Crystal record: Nb3Mo2Rh (Cmmm)

Nb3Mo2Rh was built from Nb3Mo2Ru (Cmmm) by replacing Ru by Rh.

How was it computed?
Structure relaxed by r2SCAN in the program VASP. Also run on that structure: SOGGA (VASP). Relaxed separately: PBEsol (Quantum ESPRESSO) and the machine-learned potential MACE-MPA-0.

Computing times, on virtual CPUs of a shared Intel Xeon server
Method | k-points | One run
r2SCAN (VASP) | 7×7×5 | not given
r2SCAN (GPAW) | 7×7×5 | 18 min on 8 CPUs
PBEsol (Quantum ESPRESSO) | 7×7×5 | not given
SOGGA (VASP) | 7×7×5 | not given
MACE-MPA-0 | n/a | under 1 s on 1 CPU
One run is the wall time to compute the 12-atom cell from scratch, at fixed geometry with those k-points, plus any analysis of its bands, orbitals and charges, which differs between methods.

SOGGA is a GGA for solids, which keeps the gradient expansion to second order. The density of states is a broadened average over interpolated bands, and can be 20% or more from the value at the Fermi level itself.

Where are the atoms?
The crystal is orthorhombic (Cmmm). Its primitive cell in extended XYZ format, in Å:
12
Lattice="-5.7405 -4.3024 0 7.1739 -0.0054 0 0 0 6.3903" pbc="T T T"
Nb 0 0 1.581
Nb 0 0 4.81
Nb -1.416 -2.864 1.564
Nb 2.849 -1.444 4.827
Nb 2.849 -1.444 1.564
Nb -1.416 -2.864 4.827
Mo 0.717 -2.154 0
Mo 0.717 -2.154 3.195
Mo -3.58 -3.584 0
Mo 5.013 -0.724 0
Rh -3.577 -3.583 3.195
Rh 5.011 -0.725 3.195

What does the calculation predict?
Property | Method and value
Formation energy (eV/atom) | r2SCAN gives −0.247, PBEsol gives −0.218, MACE-MPA-0 gives −0.220
Volume per atom (Å³) | r2SCAN gives 16.45, PBEsol gives 16.04, MACE-MPA-0 gives 16.63
Bulk modulus (GPa) | MACE-MPA-0 gives 242
Density of states within 0.4 eV of E_F (states/eV per atom) | r2SCAN gives 0.65, PBEsol gives 0.69, SOGGA gives 0.71

It has no band gap in r2SCAN, and the states at the Fermi level are mainly Nb d, Mo d and Rh d.

What is known of its stability?
At 0 K, MACE-MPA-0 finds no imaginary vibration in a supercell of 24 atoms.